Relaxed structures: Sn4GeSi3

The amount of Sb in Sn4GeSi3 was varied, by putting it in place of one Sn atom (next to 1 Ge and 3 Si) in cells of 32, 16 and 8 atoms. In each cell the atoms and the lattice relaxed.

Sn4GeSi3 (Pm), relaxed in LDA (GPAW):
{"group": "Pm", "cell": {"a": 7.289, "b": 4.198, "c": 7.34, "beta": 109.38}, "sites": [["Ge", "1b", 0.2507, 0.5, 0.2518], ["Si", "1a", 0.2306, 0, 0.7436], ["Si", "1a", 0.8816, 0, 0.6429], ["Si", "1b", 0.7617, 0.5, 0.738], ["Sn", "1a", 0.3627, 0, 0.1149], ["Sn", "1a", 0.7576, 0, 0.2717], ["Sn", "1b", 0.3748, 0.5, 0.6283], ["Sn", "1b", 0.8803, 0.5, 0.1089]]}

Sn4GeSi3 (Pm), relaxed in revTPSS (VASP):
{"group": "Pm", "cell": {"a": 7.383, "b": 4.247, "c": 7.448, "beta": 109.37}, "sites": [["Ge", "1b", 0.2508, 0.5, 0.2522], ["Si", "1a", 0.229, 0, 0.7435], ["Si", "1a", 0.882, 0, 0.6437], ["Si", "1b", 0.7623, 0.5, 0.7372], ["Sn", "1a", 0.3628, 0, 0.1146], ["Sn", "1a", 0.7582, 0, 0.2723], ["Sn", "1b", 0.3743, 0.5, 0.6284], ["Sn", "1b", 0.8805, 0.5, 0.108]]}

Sb substituting for Sn (next to 1 Ge and 3 Si) in Sn4GeSi3 (Pm), 6.25% Sb, relaxed in PBE (VASP):
32
Lattice="5.0028 0 7.0829 -7.501 8.5935 -0.0023 -7.501 -8.5935 -0.0023" pbc="T T T"
Sn -8.704 -6.445 0.773
Sn -5.06 -4.275 0.833
Sn -8.669 -2.14 0.757
Sn -12.561 -0.022 0.831
Sn -5.078 0.016 0.81
Sn -8.671 2.148 0.759
Sn -5.078 4.28 0.81
Sn -8.669 6.436 0.757
Ge -6.273 -6.445 1.733
Ge -6.265 -2.134 1.774
Ge -6.271 2.148 1.789
Ge -6.265 6.431 1.774
Sn -2.486 -4.301 1.931
Sn -9.987 0.005 1.929
Sn -2.505 -0.018 1.909
Sn -2.505 4.315 1.909
Sb 1.224 2.148 4.449
Sn 1.255 -2.15 4.453
Sn -6.246 -2.147 4.451
Si -2.505 0.007 4.537
Sn -6.26 2.148 4.466
Si -2.505 4.29 4.537
Si -2.456 -4.286 4.56
Si -9.957 -0.011 4.557
Si -3.536 -6.445 5.245
Si -3.605 -2.153 5.221
Si -3.624 2.148 5.22
Si -3.605 6.45 5.221
Si -0.132 -4.294 5.287
Si -7.633 -0.003 5.284
Si -0.178 -0.02 5.261
Si -0.178 4.317 5.261

Sb substituting for Sn (next to 1 Ge and 3 Si) in Sn4GeSi3 (Pm), 12.5% Sb, relaxed in PBE (VASP):
16
Lattice="0 8.6164 0 7.5611 -4.3082 -0.0052 -5.0356 0 -7.0334" pbc="T T T"
Sn 1.328 -2.154 -6.285
Sn 1.35 2.154 -6.284
Sn -2.587 -0.013 -6.2
Sn -2.587 4.321 -6.2
Ge 3.754 -2.154 -5.286
Ge 3.76 2.154 -5.269
Sn 0.012 0.008 -5.145
Sn 0.012 4.3 -5.145
Sb 3.774 -2.154 -2.562
Sn 3.781 2.154 -2.604
Si 0.021 -0.011 -2.519
Si 0.021 4.319 -2.519
Si -1.03 2.154 -1.866
Si -1.115 6.462 -1.86
Si 2.337 0.03 -1.799
Si 2.337 4.278 -1.799

Sb substituting for Sn (next to 1 Ge and 3 Si) in Sn4GeSi3 (Pm), 25% Sb, relaxed in PBE (VASP):
8
Lattice="0 -4.2992 0 -7.7448 0 0.0327 2.6134 0 -6.9483" pbc="T T T"
Sn 1.417 -2.15 -6.22
Sn -2.645 0 -6.065
Ge -3.904 -2.15 -5.145
Sn 0.025 0 -5.134
Si 0.057 0 -2.516
Sb -3.873 -2.15 -2.439
Si -1.019 -2.15 -1.879
Si -5.406 0 -1.753

Sb substituting for Sn (next to 1 Ge and 3 Si) in Sn4GeSi3 (Pm), 25% Sb, relaxed in LDA (GPAW):
8
Lattice="0 -4.2028 0 -7.5597 0 0.0423 2.5602 0 -6.7709" pbc="T T T"
Sn 1.399 -2.101 -6.051
Sn -2.579 0 -5.898
Ge -3.794 -2.101 -4.991
Sn 0.025 0 -5.026
Si 0.041 0 -2.469
Sb -3.758 -2.101 -2.35
Si -0.999 -2.101 -1.833
Si -5.272 0 -1.704

Sb substituting for Sn (next to 1 Ge and 3 Si) in Sn4GeSi3 (Pm), 25% Sb, relaxed in revTPSS (VASP):
8
Lattice="0 -4.1928 0 -7.7892 0 0.0819 2.673 0 -6.8166" pbc="T T T"
Sn 1.526 -2.096 -6.118
Sn -2.657 0 -5.892
Sn 0.032 0 -5.125
Ge -3.899 -2.096 -4.911
Si 0.086 0 -2.533
Sb -3.872 -2.096 -2.236
Si -0.981 -2.096 -1.886
Si -5.469 0 -1.687
